Relaxed structures: CsLiTlBi

In CsLiTlBi, one Bi atom in 8 was replaced by Ge, Sn or Sb. All runs used one cell of 32 atoms, in which the atoms and the lattice relaxed.

Ge substituting for Bi in CsLiTlBi (R3m), 1 in 8, relaxed in r2SCAN:
{"group": "R3m", "cell": {"a": 9.791, "c": 42.934}, "sites": [["Bi", "3a", 0, 0, 0.2674], ["Bi", "9b", 0.1669, 0.3338, 0.6011], ["Bi", "9b", 0.1676, 0.3353, 0.1006], ["Cs", "3a", 0, 0, 0.0039], ["Cs", "3a", 0, 0, 0.5001], ["Cs", "9b", 0.0013, 0.5007, 0.0009], ["Cs", "9b", 0.0026, 0.5013, 0.4994], ["Ge", "3a", 0, 0, 0.7644], ["Li", "3a", 0, 0, 0.0936], ["Li", "3a", 0, 0, 0.5969], ["Li", "9b", 0.0004, 0.5002, 0.5971], ["Li", "9b", 0.1731, 0.3462, 0.4307], ["Tl", "3a", 0, 0, 0.3953], ["Tl", "3a", 0, 0, 0.8951], ["Tl", "9b", 0.0002, 0.5001, 0.8949], ["Tl", "9b", 0.0221, 0.511, 0.3972]]}

Ge substituting for Bi in CsLiTlBi (R3m), 1 in 8, relaxed in PBEsol:
{"group": "R3m", "cell": {"a": 9.698, "c": 41.863}, "sites": [["Bi", "3a", 0, 0, 0.2323], ["Bi", "9b", 0.0004, 0.5002, 0.2319], ["Bi", "9b", 0.0024, 0.5012, 0.7323], ["Cs", "3a", 0, 0, 0.4963], ["Cs", "3a", 0, 0, 0.9994], ["Cs", "9b", 0.1673, 0.3347, 0.8321], ["Cs", "9b", 0.168, 0.336, 0.3336], ["Ge", "3a", 0, 0, 0.7359], ["Li", "3a", 0, 0, 0.4073], ["Li", "3a", 0, 0, 0.9036], ["Li", "9b", 0.013, 0.5065, 0.4029], ["Li", "9b", 0.1668, 0.3336, 0.2368], ["Tl", "3a", 0, 0, 0.1048], ["Tl", "3a", 0, 0, 0.605], ["Tl", "9b", 0.1668, 0.3335, 0.9386], ["Tl", "9b", 0.1764, 0.3529, 0.4362]]}

Sn substituting for Bi in CsLiTlBi (R3m), 1 in 8, relaxed in r2SCAN:
{"group": "R3m", "cell": {"a": 9.863, "c": 42.864}, "sites": [["Bi", "3a", 0, 0, 0.2677], ["Bi", "9b", 0.1668, 0.3335, 0.6009], ["Bi", "9b", 0.1672, 0.3344, 0.101], ["Cs", "3a", 0, 0, 0.0023], ["Cs", "3a", 0, 0, 0.5007], ["Cs", "9b", 0.1669, 0.3339, 0.3345], ["Cs", "9b", 0.167, 0.334, 0.8334], ["Li", "3a", 0, 0, 0.0932], ["Li", "3a", 0, 0, 0.597], ["Li", "9b", 0.0002, 0.5001, 0.5973], ["Li", "9b", 0.1674, 0.3347, 0.43], ["Sn", "3a", 0, 0, 0.7644], ["Tl", "3a", 0, 0, 0.3954], ["Tl", "3a", 0, 0, 0.8949], ["Tl", "9b", 0.0006, 0.5003, 0.8951], ["Tl", "9b", 0.0096, 0.5048, 0.3967]]}

Sn substituting for Bi in CsLiTlBi (R3m), 1 in 8, relaxed in PBEsol:
{"group": "R3m", "cell": {"a": 9.768, "c": 41.778}, "sites": [["Bi", "3a", 0, 0, 0.2679], ["Bi", "9b", 0.1668, 0.3335, 0.6012], ["Bi", "9b", 0.1673, 0.3345, 0.1013], ["Cs", "3a", 0, 0, 0.0023], ["Cs", "3a", 0, 0, 0.501], ["Cs", "9b", 0.1667, 0.3334, 0.3348], ["Cs", "9b", 0.1669, 0.3338, 0.8337], ["Li", "3a", 0, 0, 0.0925], ["Li", "3a", 0, 0, 0.5965], ["Li", "9b", 0.0001, 0.5001, 0.5966], ["Li", "9b", 0.1676, 0.3352, 0.4298], ["Sn", "3a", 0, 0, 0.7648], ["Tl", "3a", 0, 0, 0.3953], ["Tl", "3a", 0, 0, 0.8949], ["Tl", "9b", 0.0003, 0.5001, 0.895], ["Tl", "9b", 0.0086, 0.5043, 0.3967]]}

Sb substituting for Bi in CsLiTlBi (R3m), 1 in 8, relaxed in r2SCAN:
{"group": "R3m", "cell": {"a": 9.838, "c": 43.124}, "sites": [["Bi", "3a", 0, 0, 0.2676], ["Bi", "9b", 0.1667, 0.3334, 0.601], ["Bi", "9b", 0.1669, 0.3339, 0.1009], ["Cs", "3a", 0, 0, 0.001], ["Cs", "3a", 0, 0, 0.5004], ["Cs", "9b", 0.0007, 0.5003, 0.0004], ["Cs", "9b", 0.0028, 0.5014, 0.5001], ["Li", "3a", 0, 0, 0.0974], ["Li", "3a", 0, 0, 0.5971], ["Li", "9b", 0.0001, 0.5, 0.5971], ["Li", "9b", 0.1691, 0.3382, 0.4308], ["Sb", "3a", 0, 0, 0.767], ["Tl", "3a", 0, 0, 0.3952], ["Tl", "3a", 0, 0, 0.8952], ["Tl", "9b", 0.0003, 0.5002, 0.895], ["Tl", "9b", 0.0028, 0.5014, 0.3953]]}

Sb substituting for Bi in CsLiTlBi (R3m), 1 in 8, relaxed in PBEsol:
{"group": "R3m", "cell": {"a": 9.748, "c": 41.96}, "sites": [["Bi", "3a", 0, 0, 0.2322], ["Bi", "9b", 0.0007, 0.5003, 0.7322], ["Bi", "9b", 0.1667, 0.3334, 0.5654], ["Cs", "3a", 0, 0, 0.4987], ["Cs", "3a", 0, 0, 0.9992], ["Cs", "9b", 0.167, 0.334, 0.8326], ["Cs", "9b", 0.1682, 0.3364, 0.3329], ["Li", "3a", 0, 0, 0.403], ["Li", "3a", 0, 0, 0.9034], ["Li", "9b", 0.0049, 0.5025, 0.403], ["Li", "9b", 0.1667, 0.3334, 0.2367], ["Sb", "3a", 0, 0, 0.733], ["Tl", "3a", 0, 0, 0.105], ["Tl", "3a", 0, 0, 0.6049], ["Tl", "9b", 0.1669, 0.3337, 0.9385], ["Tl", "9b", 0.168, 0.336, 0.4382]]}
